FeNiTe2 (P-3m1)

The starting structure is that of NiTe (P6_3/mmc), with half of the Ni replaced by Fe in one ordered arrangement.

PBEsol: plane-wave DFT (GPAW), gave the structure
PET-OMat-S: machine-learned potential, relaxed for itself

Computing times, on virtual CPUs of a shared server
Method | k-points | One run
PBEsol (GPAW) | 11×11×7 | 80 s on 2 CPUs
PET-OMat-S | n/a | under 1 s on 1 CPU
One run is the wall time to compute the 4-atom cell from scratch, at fixed geometry with those k-points, plus any analysis of its bands, orbitals and charges, which differs between methods.

The density of states is a broadened average over interpolated bands, and can be 20% or more from the value at the Fermi level itself. The properties listed below are for a state with no moment on Fe or Ni. The Fermi velocity is from interpolated bands, which at times puts it 10 to 20% too low.

The crystal is trigonal (P-3m1). Its primitive cell in POSCAR format:
FeNiTe2
1.0
3.8911 0 0
-1.9455 3.3698 0
0 0 5.213
Fe Ni Te
1 1 2
Direct
0 0 0.5
0 0 0
0.3333 0.6667 0.2622
0.6667 0.3333 0.7378

At 0 K, PBEsol finds no imaginary vibration at the zone centre.

Formation energy (eV/atom): PBEsol gives −0.105, PET-OMat-S gives −0.045
Volume per atom (Å³): PBEsol gives 17.09, PET-OMat-S gives 17.78
Bulk modulus (GPa): PET-OMat-S gives 118
Density of states at E_F (states/eV per atom): PBEsol gives 0.94
Highest phonon at Γ (cm⁻¹): PBEsol gives 233, PET-OMat-S gives 219
Mean Fermi velocity (10⁵ m/s): PBEsol gives 3.0

It has no band gap in PBEsol, and the states at the Fermi level are mainly Fe d and Ni d. In Quantum ESPRESSO, PBEsol gives a formation energy of −0.025 eV/atom.